Relaxed structures: PtAg8

In PtAg8, one Ag atom in 24 (next to 10 Ag and 2 Pt) was replaced by Li or Pd. All runs used one cell of 27 atoms, in which the atoms and the lattice relaxed.

PtAg8 (I4/mmm), relaxed in HSE12s:
{"group": "I4/mmm", "cell": {"a": 8.718, "c": 4.124}, "sites": [["Ag", "8h", 0.1644, 0.1644, 0.5], ["Ag", "8i", 0, 0.3306, 0], ["Pt", "2a", 0, 0, 0]]}

Li substituting for Ag (next to 10 Ag and 2 Pt) in PtAg8 (I4/mmm), 1 in 24, relaxed in r2SCAN:
{"group": "Fmm2", "cell": {"a": 12.22, "b": 12.239, "c": 12.178}, "sites": [["Ag", "4a", 0, 0, 0.3358], ["Ag", "8c", 0, 0.1658, 0.8341], ["Ag", "8c", 0, 0.1669, 0.1655], ["Ag", "8d", 0.1642, 0, 0.8332], ["Ag", "8d", 0.1645, 0, 0.5014], ["Ag", "8d", 0.166, 0, 0.1662], ["Ag", "16e", 0.1646, 0.1654, 0.6663], ["Ag", "16e", 0.165, 0.167, 0.0004], ["Ag", "16e", 0.166, 0.1666, 0.3348], ["Li", "4a", 0, 0, 0.6539], ["Pt", "4a", 0, 0, 0.9995], ["Pt", "8c", 0, 0.1648, 0.5023]]}

Li substituting for Ag (next to 10 Ag and 2 Pt) in PtAg8 (I4/mmm), 1 in 24, relaxed in PBEsol:
{"group": "Fmm2", "cell": {"a": 12.071, "b": 12.089, "c": 12.065}, "sites": [["Ag", "4a", 0, 0, 0.3353], ["Ag", "8c", 0, 0.1658, 0.834], ["Ag", "8c", 0, 0.1669, 0.1656], ["Ag", "8d", 0.1643, 0, 0.5015], ["Ag", "8d", 0.1647, 0, 0.8333], ["Ag", "8d", 0.1663, 0, 0.1662], ["Ag", "16e", 0.1646, 0.1655, 0.6663], ["Ag", "16e", 0.1654, 0.1668, 0.0003], ["Ag", "16e", 0.1661, 0.1666, 0.3344], ["Li", "4a", 0, 0, 0.6574], ["Pt", "4a", 0, 0, 0.9995], ["Pt", "8c", 0, 0.1653, 0.5016]]}

Li substituting for Ag (next to 10 Ag and 2 Pt) in PtAg8 (I4/mmm), 1 in 24, relaxed in HSE06:
{"group": "Fmm2", "cell": {"a": 12.298, "b": 12.317, "c": 12.269}, "sites": [["Ag", "4a", 0, 0, 0.3362], ["Ag", "8c", 0, 0.1659, 0.8349], ["Ag", "8c", 0, 0.1668, 0.1649], ["Ag", "8d", 0.1639, 0, 0.5014], ["Ag", "8d", 0.1639, 0, 0.8338], ["Ag", "8d", 0.1656, 0, 0.1658], ["Ag", "16e", 0.1642, 0.1654, 0.6659], ["Ag", "16e", 0.1645, 0.1669, 0.0004], ["Ag", "16e", 0.1656, 0.1666, 0.3351], ["Li", "4a", 0, 0, 0.6527], ["Pt", "4a", 0, 0, 0.9996], ["Pt", "8c", 0, 0.165, 0.502]]}

Li substituting for Ag (next to 10 Ag and 2 Pt) in PtAg8 (I4/mmm), 1 in 24, relaxed in HSE12s:
{"group": "Fmm2", "cell": {"a": 12.322, "b": 12.344, "c": 12.295}, "sites": [["Ag", "4a", 0, 0, 0.3365], ["Ag", "8c", 0, 0.166, 0.8351], ["Ag", "8c", 0, 0.1668, 0.1648], ["Ag", "8d", 0.1638, 0, 0.8339], ["Ag", "8d", 0.1641, 0, 0.5013], ["Ag", "8d", 0.1655, 0, 0.1658], ["Ag", "16e", 0.1642, 0.1655, 0.6659], ["Ag", "16e", 0.1642, 0.167, 0.0004], ["Ag", "16e", 0.1655, 0.1666, 0.3352], ["Li", "4a", 0, 0, 0.6515], ["Pt", "4a", 0, 0, 0.9997], ["Pt", "8c", 0, 0.1649, 0.5021]]}

Pd substituting for Ag (next to 10 Ag and 2 Pt) in PtAg8 (I4/mmm), 1 in 24, relaxed in r2SCAN:
{"group": "Fmm2", "cell": {"a": 12.176, "b": 12.262, "c": 12.201}, "sites": [["Ag", "4a", 0, 0, 0.6656], ["Ag", "8c", 0, 0.166, 0.1656], ["Ag", "8c", 0, 0.1666, 0.8347], ["Ag", "8d", 0.1646, 0, 0.4995], ["Ag", "8d", 0.1648, 0, 0.1668], ["Ag", "8d", 0.1659, 0, 0.8341], ["Ag", "16e", 0.165, 0.1658, 0.3341], ["Ag", "16e", 0.165, 0.1666, 0.9998], ["Ag", "16e", 0.1658, "1/6", 0.6658], ["Pd", "4a", 0, 0, 0.3355], ["Pt", "4a", 0, 0, 0.9992], ["Pt", "8c", 0, 0.1662, 0.4997]]}

Pd substituting for Ag (next to 10 Ag and 2 Pt) in PtAg8 (I4/mmm), 1 in 24, relaxed in PBEsol:
{"group": "Fmm2", "cell": {"a": 12.047, "b": 12.117, "c": 12.07}, "sites": [["Ag", "4a", 0, 0, 0.3342], ["Ag", "8c", 0, 0.1662, 0.8342], ["Ag", "8c", 0, 0.1665, 0.1656], ["Ag", "8d", 0.1649, 0, 0.8331], ["Ag", "8d", 0.165, 0, 0.5004], ["Ag", "8d", 0.166, 0, 0.166], ["Ag", "16e", 0.1652, "1/6", 0.0001], ["Ag", "16e", 0.1652, 0.1659, 0.6661], ["Ag", "16e", 0.166, 0.1667, 0.3341], ["Pd", "4a", 0, 0, 0.6644], ["Pt", "4a", 0, 0, 0.0005], ["Pt", "8c", 0, 0.1661, 0.5005]]}

Pd substituting for Ag (next to 10 Ag and 2 Pt) in PtAg8 (I4/mmm), 1 in 24, relaxed in HSE06:
{"group": "Fmm2", "cell": {"a": 12.25, "b": 12.342, "c": 12.279}, "sites": [["Ag", "4a", 0, 0, 0.6652], ["Ag", "8c", 0, 0.1659, 0.1651], ["Ag", "8c", 0, 0.1665, 0.8352], ["Ag", "8d", 0.1636, 0, 0.4993], ["Ag", "8d", 0.1644, 0, 0.1665], ["Ag", "8d", 0.1657, 0, 0.8345], ["Ag", "16e", 0.1644, 0.1657, 0.3345], ["Ag", "16e", 0.1645, 0.1666, 0.9998], ["Ag", "16e", 0.1655, 0.1667, 0.6655], ["Pd", "4a", 0, 0, 0.3353], ["Pt", "4a", 0, 0, 0.9992], ["Pt", "8c", 0, 0.1664, 0.4999]]}

Pd substituting for Ag (next to 10 Ag and 2 Pt) in PtAg8 (I4/mmm), 1 in 24, relaxed in HSE12s:
{"group": "Fmm2", "cell": {"a": 12.276, "b": 12.363, "c": 12.306}, "sites": [["Ag", "4a", 0, 0, 0.6651], ["Ag", "8c", 0, 0.1659, 0.165], ["Ag", "8c", 0, 0.1665, 0.8354], ["Ag", "8d", 0.1631, 0, 0.4992], ["Ag", "8d", 0.1644, 0, 0.1664], ["Ag", "8d", 0.1656, 0, 0.8346], ["Ag", "16e", 0.1641, 0.1656, 0.3346], ["Ag", "16e", 0.1644, 0.1665, 0.9998], ["Ag", "16e", 0.1654, 0.1667, 0.6654], ["Pd", "4a", 0, 0, 0.335], ["Pt", "4a", 0, 0, 0.9991], ["Pt", "8c", 0, 0.1666, 0.5]]}
